Relaxed structures: Hf3Zr3VBi2

In Hf3Zr3VBi2, every Hf atom was replaced by Sc, Ti, Nb or Ta. Each began in the structure of Hf3Zr3VBi2, and the atoms and the lattice relaxed within its symmetry.

Hf3Zr3VBi2 (P-62m), relaxed in PBEsol (our DFT code):
{"group": "P-62m", "cell": {"a": 7.774, "c": 3.735}, "sites": [["Bi", "2c", "1/3", "2/3", 0], ["Hf", "3f", 0, 0.7632, 0], ["V", "1b", 0, 0, 0.5], ["Zr", "3g", 0, 0.3883, 0.5]]}

Hf3Zr3VBi2 (P-62m), relaxed in SOGGA (VASP):
{"group": "P-62m", "cell": {"a": 7.756, "c": 3.718}, "sites": [["Bi", "2c", "1/3", "2/3", 0], ["Hf", "3f", 0, 0.7627, 0], ["V", "1b", 0, 0, 0.5], ["Zr", "3g", 0, 0.3892, 0.5]]}

Hf3Zr3VBi2 (P-62m), relaxed in r2SCAN+SOC (our DFT code):
{"group": "P-62m", "cell": {"a": 7.8, "c": 3.813}, "sites": [["Bi", "2c", "1/3", "2/3", 0], ["Hf", "3f", 0, 0.7649, 0], ["V", "1b", 0, 0, 0.5], ["Zr", "3g", 0, 0.3891, 0.5]]}

Hf3Zr3VBi2 (P-62m), relaxed in HSE06 (our DFT code):
{"group": "P-62m", "cell": {"a": 7.811, "c": 3.791}, "sites": [["Bi", "2c", "1/3", "2/3", 0], ["Hf", "3f", 0, 0.7647, 0], ["V", "1b", 0, 0, 0.5], ["Zr", "3g", 0, 0.3899, 0.5]]}

Hf3Zr3VBi2 (P-62m), relaxed in HSE12 (our DFT code):
{"group": "P-62m", "cell": {"a": 7.807, "c": 3.784}, "sites": [["Bi", "2c", "1/3", "2/3", 0], ["Hf", "3f", 0, 0.7648, 0], ["V", "1b", 0, 0, 0.5], ["Zr", "3g", 0, 0.3909, 0.5]]}

Sc3Zr3VBi2 (P-62m), relaxed in PBEsol (our DFT code):
{"group": "P-62m", "cell": {"a": 7.668, "c": 3.9}, "sites": [["Bi", "2c", "1/3", "2/3", 0], ["Sc", "3f", 0, 0.7632, 0], ["V", "1b", 0, 0, 0.5], ["Zr", "3g", 0, 0.3887, 0.5]]}

Sc3Zr3VBi2 (P-62m), relaxed in SOGGA (VASP):
{"group": "P-62m", "cell": {"a": 7.657, "c": 3.886}, "sites": [["Bi", "2c", "1/3", "2/3", 0], ["Sc", "3f", 0, 0.7623, 0], ["V", "1b", 0, 0, 0.5], ["Zr", "3g", 0, 0.3898, 0.5]]}

Sc3Zr3VBi2 (P-62m), relaxed in r2SCAN+SOC (our DFT code):
{"group": "P-62m", "cell": {"a": 7.709, "c": 3.986}, "sites": [["Bi", "2c", "1/3", "2/3", 0], ["Sc", "3f", 0, 0.7648, 0], ["V", "1b", 0, 0, 0.5], ["Zr", "3g", 0, 0.3897, 0.5]]}

Sc3Zr3VBi2 (P-62m), relaxed in HSE06 (our DFT code):
{"group": "P-62m", "cell": {"a": 7.684, "c": 3.99}, "sites": [["Bi", "2c", "1/3", "2/3", 0], ["Sc", "3f", 0, 0.7659, 0], ["V", "1b", 0, 0, 0.5], ["Zr", "3g", 0, 0.3899, 0.5]]}

Sc3Zr3VBi2 (P-62m), relaxed in HSE12 (our DFT code):
{"group": "P-62m", "cell": {"a": 7.669, "c": 3.994}, "sites": [["Bi", "2c", "1/3", "2/3", 0], ["Sc", "3f", 0, 0.7663, 0], ["V", "1b", 0, 0, 0.5], ["Zr", "3g", 0, 0.3904, 0.5]]}

Ti3Zr3VBi2 (P-62m), relaxed in PBEsol (our DFT code):
{"group": "P-62m", "cell": {"a": 7.468, "c": 3.76}, "sites": [["Bi", "2c", "1/3", "2/3", 0], ["Ti", "3f", 0, 0.7724, 0], ["V", "1b", 0, 0, 0.5], ["Zr", "3g", 0, 0.3889, 0.5]]}

Ti3Zr3VBi2 (P-62m), relaxed in SOGGA (VASP):
{"group": "P-62m", "cell": {"a": 7.453, "c": 3.745}, "sites": [["Bi", "2c", "1/3", "2/3", 0], ["Ti", "3f", 0, 0.7713, 0], ["V", "1b", 0, 0, 0.5], ["Zr", "3g", 0, 0.3901, 0.5]]}

Ti3Zr3VBi2 (P-62m), relaxed in r2SCAN+SOC (our DFT code):
{"group": "P-62m", "cell": {"a": 7.453, "c": 3.897}, "sites": [["Bi", "2c", "1/3", "2/3", 0], ["Ti", "3f", 0, 0.7764, 0], ["V", "1b", 0, 0, 0.5], ["Zr", "3g", 0, 0.3914, 0.5]]}

Ti3Zr3VBi2 (P-62m), relaxed in HSE06 (our DFT code):
{"group": "P-62m", "cell": {"a": 7.374, "c": 3.956}, "sites": [["Bi", "2c", "1/3", "2/3", 0], ["Ti", "3f", 0, 0.7806, 0], ["V", "1b", 0, 0, 0.5], ["Zr", "3g", 0, 0.3928, 0.5]]}

Ti3Zr3VBi2 (P-62m), relaxed in HSE12 (our DFT code):
{"group": "P-62m", "cell": {"a": 7.353, "c": 3.967}, "sites": [["Bi", "2c", "1/3", "2/3", 0], ["Ti", "3f", 0, 0.7816, 0], ["V", "1b", 0, 0, 0.5], ["Zr", "3g", 0, 0.3934, 0.5]]}

Nb3Zr3VBi2 (P-62m), relaxed in PBEsol (our DFT code):
{"group": "P-62m", "cell": {"a": 7.715, "c": 3.546}, "sites": [["Bi", "2c", "1/3", "2/3", 0], ["Nb", "3f", 0, 0.7584, 0], ["V", "1b", 0, 0, 0.5], ["Zr", "3g", 0, 0.3846, 0.5]]}

Nb3Zr3VBi2 (P-62m), relaxed in SOGGA (VASP):
{"group": "P-62m", "cell": {"a": 7.696, "c": 3.532}, "sites": [["Bi", "2c", "1/3", "2/3", 0], ["Nb", "3f", 0, 0.7575, 0], ["V", "1b", 0, 0, 0.5], ["Zr", "3g", 0, 0.3856, 0.5]]}

Nb3Zr3VBi2 (P-62m), relaxed in r2SCAN+SOC (our DFT code):
{"group": "P-62m", "cell": {"a": 7.772, "c": 3.594}, "sites": [["Bi", "2c", "1/3", "2/3", 0], ["Nb", "3f", 0, 0.7588, 0], ["V", "1b", 0, 0, 0.5], ["Zr", "3g", 0, 0.3846, 0.5]]}

Nb3Zr3VBi2 (P-62m), relaxed in HSE06 (our DFT code):
{"group": "P-62m", "cell": {"a": 7.761, "c": 3.565}, "sites": [["Bi", "2c", "1/3", "2/3", 0], ["Nb", "3f", 0, 0.7577, 0], ["V", "1b", 0, 0, 0.5], ["Zr", "3g", 0, 0.3814, 0.5]]}

Nb3Zr3VBi2 (P-62m), relaxed in HSE12 (our DFT code):
{"group": "P-62m", "cell": {"a": 7.755, "c": 3.559}, "sites": [["Bi", "2c", "1/3", "2/3", 0], ["Nb", "3f", 0, 0.7575, 0], ["V", "1b", 0, 0, 0.5], ["Zr", "3g", 0, 0.3816, 0.5]]}

Ta3Zr3VBi2 (P-62m), relaxed in PBEsol (our DFT code):
{"group": "P-62m", "cell": {"a": 7.704, "c": 3.551}, "sites": [["Bi", "2c", "1/3", "2/3", 0], ["Ta", "3f", 0, 0.76, 0], ["V", "1b", 0, 0, 0.5], ["Zr", "3g", 0, 0.3844, 0.5]]}

Ta3Zr3VBi2 (P-62m), relaxed in SOGGA (VASP):
{"group": "P-62m", "cell": {"a": 7.691, "c": 3.535}, "sites": [["Bi", "2c", "1/3", "2/3", 0], ["Ta", "3f", 0, 0.7589, 0], ["V", "1b", 0, 0, 0.5], ["Zr", "3g", 0, 0.3851, 0.5]]}

Ta3Zr3VBi2 (P-62m), relaxed in r2SCAN+SOC (our DFT code):
{"group": "P-62m", "cell": {"a": 7.75, "c": 3.597}, "sites": [["Bi", "2c", "1/3", "2/3", 0], ["Ta", "3f", 0, 0.76, 0], ["V", "1b", 0, 0, 0.5], ["Zr", "3g", 0, 0.3837, 0.5]]}

Ta3Zr3VBi2 (P-62m), relaxed in HSE06 (our DFT code):
{"group": "P-62m", "cell": {"a": 7.756, "c": 3.561}, "sites": [["Bi", "2c", "1/3", "2/3", 0], ["Ta", "3f", 0, 0.7589, 0], ["V", "1b", 0, 0, 0.5], ["Zr", "3g", 0, 0.3822, 0.5]]}

Ta3Zr3VBi2 (P-62m), relaxed in HSE12 (our DFT code):
{"group": "P-62m", "cell": {"a": 7.75, "c": 3.554}, "sites": [["Bi", "2c", "1/3", "2/3", 0], ["Ta", "3f", 0, 0.7586, 0], ["V", "1b", 0, 0, 0.5], ["Zr", "3g", 0, 0.3826, 0.5]]}

Ti3Zr3VBi2 (P-62m), held on the lattice of Hf3Zr3VBi2, relaxed in r2SCAN (our DFT code):
{"group": "P-62m", "cell": {"a": 7.808, "c": 3.816}, "sites": [["Bi", "2c", "1/3", "2/3", 0], ["Ti", "3f", 0, 0.776, 0], ["V", "1b", 0, 0, 0.5], ["Zr", "3g", 0, 0.3786, 0.5]]}

Ti3Zr3VBi2 (P-62m), held on the lattice of Hf3Zr3VBi2, relaxed in PBEsol (our DFT code):
{"group": "P-62m", "cell": {"a": 7.774, "c": 3.735}, "sites": [["Bi", "2c", "1/3", "2/3", 0], ["Ti", "3f", 0, 0.7734, 0], ["V", "1b", 0, 0, 0.5], ["Zr", "3g", 0, 0.3781, 0.5]]}

Ti3Zr3VBi2 (P-62m), held on the lattice of Hf3Zr3VBi2, relaxed in SOGGA (VASP):
{"group": "P-62m", "cell": {"a": 7.756, "c": 3.718}, "sites": [["Bi", "2c", "1/3", "2/3", 0], ["Ti", "3f", 0, 0.7719, 0], ["V", "1b", 0, 0, 0.5], ["Zr", "3g", 0, 0.3799, 0.5]]}

Ti3Zr3VBi2 (P-62m), held on the lattice of Hf3Zr3VBi2, relaxed in r2SCAN+SOC (our DFT code):
{"group": "P-62m", "cell": {"a": 7.8, "c": 3.813}, "sites": [["Bi", "2c", "1/3", "2/3", 0], ["Ti", "3f", 0, 0.7759, 0], ["V", "1b", 0, 0, 0.5], ["Zr", "3g", 0, 0.3786, 0.5]]}

Ti3Zr3VBi2 (P-62m), held on the lattice of Hf3Zr3VBi2, relaxed in HSE06 (our DFT code):
{"group": "P-62m", "cell": {"a": 7.81, "c": 3.791}, "sites": [["Bi", "2c", "1/3", "2/3", 0], ["Ti", "3f", 0, 0.7772, 0], ["V", "1b", 0, 0, 0.5], ["Zr", "3g", 0, 0.376, 0.5]]}

Ti3Zr3VBi2 (P-62m), held on the lattice of Hf3Zr3VBi2, relaxed in HSE12 (our DFT code):
{"group": "P-62m", "cell": {"a": 7.807, "c": 3.784}, "sites": [["Bi", "2c", "1/3", "2/3", 0], ["Ti", "3f", 0, 0.778, 0], ["V", "1b", 0, 0, 0.5], ["Zr", "3g", 0, 0.3748, 0.5]]}
